Relaxed structures: Sc2H3P3O9

In Sc2H3P3O9, every Sc atom was replaced by Al, Fe or Ga. Each began in the structure of Sc2H3P3O9, and the atoms and the lattice relaxed within its symmetry.

Al2H3P3O9 (P63/m), relaxed in PBE:
{"group": "P6_3/m", "cell": {"a": 8.042, "c": 7.192}, "sites": [["Al", "4f", "1/3", "2/3", 0.5544], ["H", "6h", 0.0073, 0.1763, 0.75], ["O", "6h", 0.1406, 0.5155, 0.75], ["O", "12i", 0.1617, 0.7135, 0.0711], ["P", "6h", 0.0489, 0.6841, 0.25]]}

Fe2H3P3O9 (P63/m), spin-polarized, not the ground state, relaxed in PBE:
{"group": "P6_3/m", "cell": {"a": 8.269, "c": 7.49}, "sites": [["Fe", "4f", "1/3", "2/3", 0.5455], ["H", "6h", 0.0142, 0.1825, 0.75], ["O", "6h", 0.1319, 0.5121, 0.75], ["O", "12i", 0.1602, 0.7205, 0.0783], ["P", "6h", 0.0452, 0.6848, 0.25]]}

Ga2H3P3O9 (P63/m), relaxed in PBE:
{"group": "P6_3/m", "cell": {"a": 8.12, "c": 7.356}, "sites": [["Ga", "4f", "1/3", "2/3", 0.5487], ["H", "6h", 0.0196, 0.1833, 0.75], ["O", "6h", 0.1328, 0.5176, 0.75], ["O", "12i", 0.1605, 0.7248, 0.0741], ["P", "6h", 0.0467, 0.6866, 0.25]]}

Ga2H3P3O9 (P63/m), held on the lattice of Sc2H3P3O9, relaxed in PBE:
{"group": "P6_3/m", "cell": {"a": 8.544, "c": 7.801}, "sites": [["Ga", "4f", "1/3", "2/3", 0.5493], ["H", "6h", 0.0078, 0.2054, 0.25], ["O", "6h", 0.1442, 0.6252, 0.75], ["O", "12i", 0.1472, 0.4663, 0.0815], ["P", "6h", 0.0464, 0.3861, 0.25]]}
